Relaxed structures: NiAuAg2

In NiAuAg2, every Ag atom was replaced by Cu, Cd or In. Each began in the structure of NiAuAg2, and the atoms and the lattice relaxed within its symmetry.

NiAuAg2 (R3m), spin-polarized, relaxed in r2SCAN:
{"group": "R3m", "cell": {"a": 2.846, "c": 27.103}, "sites": [["Ag", "3a", 0, 0, 0.2564], ["Ag", "3a", 0, 0, 0.501], ["Au", "3a", 0, 0, 0.7443], ["Ni", "3a", 0, 0, 0.001]]}

NiAuAg2 (R3m), spin-polarized, relaxed in HSE06:
{"group": "R3m", "cell": {"a": 2.862, "c": 27.592}, "sites": [["Ag", "3a", 0, 0, 0.2558], ["Ag", "3a", 0, 0, 0.5006], ["Au", "3a", 0, 0, 0.7448], ["Ni", "3a", 0, 0, 0.0015]]}

NiAuAg2 (R3m), spin-polarized, relaxed in HISS:
{"group": "R3m", "cell": {"a": 2.865, "c": 27.581}, "sites": [["Ag", "3a", 0, 0, 0.4995], ["Ag", "3a", 0, 0, 0.7444], ["Au", "3a", 0, 0, 0.2551], ["Ni", "3a", 0, 0, 0.9983]]}

NiAuCu2 (R3m), spin-polarized, relaxed in PBEsol:
{"group": "R3m", "cell": {"a": 2.672, "c": 24.868}, "sites": [["Au", "3a", 0, 0, 0.7498], ["Cu", "3a", 0, 0, 0.2516], ["Cu", "3a", 0, 0, 0.5063], ["Ni", "3a", 0, 0, 0.995]]}

NiAuCu2 (R3m), spin-polarized, relaxed in HISS:
{"group": "R3m", "cell": {"a": 2.718, "c": 25.666}, "sites": [["Au", "3a", 0, 0, 0.2498], ["Cu", "3a", 0, 0, 0.4949], ["Cu", "3a", 0, 0, 0.749], ["Ni", "3a", 0, 0, 0.0036]]}

NiAuCd2 (R3m), unstable to distortion according to a learned potential, relaxed in PBEsol:
{"group": "R3m", "cell": {"a": 2.912, "c": 27.429}, "sites": [["Au", "3a", 0, 0, 0.7422], ["Cd", "3a", 0, 0, 0.2612], ["Cd", "3a", 0, 0, 0.4972], ["Ni", "3a", 0, 0, 0.0021]]}

NiAuCd2 (R3m), unstable to distortion according to a learned potential, relaxed in HISS:
{"group": "R3m", "cell": {"a": 2.935, "c": 28.014}, "sites": [["Au", "3a", 0, 0, 0.2586], ["Cd", "3a", 0, 0, 0.5037], ["Cd", "3a", 0, 0, 0.7366], ["Ni", "3a", 0, 0, 0.9984]]}

NiAuIn2 (R3m), unstable to distortion according to a learned potential, relaxed in PBEsol:
{"group": "R3m", "cell": {"a": 3.211, "c": 25.187}, "sites": [["Au", "3a", 0, 0, 0.2591], ["In", "3a", 0, 0, 0.5063], ["In", "3a", 0, 0, 0.735], ["Ni", "3a", 0, 0, 0.9969]]}

NiAuIn2 (R3m), unstable to distortion according to a learned potential, relaxed in HSE06:
{"group": "R3m", "cell": {"a": 3.321, "c": 24.576}, "sites": [["Au", "3a", 0, 0, 0.2596], ["In", "3a", 0, 0, 0.5066], ["In", "3a", 0, 0, 0.7337], ["Ni", "3a", 0, 0, 0.9974]]}

NiAuIn2 (R3m), unstable to distortion according to a learned potential, relaxed in HISS:
{"group": "R3m", "cell": {"a": 3.294, "c": 24.6}, "sites": [["Au", "3a", 0, 0, 0.2593], ["In", "3a", 0, 0, 0.5062], ["In", "3a", 0, 0, 0.7339], ["Ni", "3a", 0, 0, 0.9979]]}

NiAuIn2 (R3m), held on the lattice of NiAuAg2, relaxed in r2SCAN:
{"group": "R3m", "cell": {"a": 2.846, "c": 27.102}, "sites": [["Au", "3a", 0, 0, 0.7417], ["In", "3a", 0, 0, 0.2629], ["In", "3a", 0, 0, 0.4965], ["Ni", "3a", 0, 0, 0.0015]]}

NiAuIn2 (R3m), held on the lattice of NiAuAg2, relaxed in PBEsol:
{"group": "R3m", "cell": {"a": 2.801, "c": 26.909}, "sites": [["Au", "3a", 0, 0, 0.2579], ["In", "3a", 0, 0, 0.5032], ["In", "3a", 0, 0, 0.7377], ["Ni", "3a", 0, 0, 0.9986]]}

NiAuIn2 (R3m), held on the lattice of NiAuAg2, relaxed in HISS:
{"group": "R3m", "cell": {"a": 2.865, "c": 27.583}, "sites": [["Au", "3a", 0, 0, 0.2589], ["In", "3a", 0, 0, 0.5042], ["In", "3a", 0, 0, 0.7351], ["Ni", "3a", 0, 0, 0.9991]]}
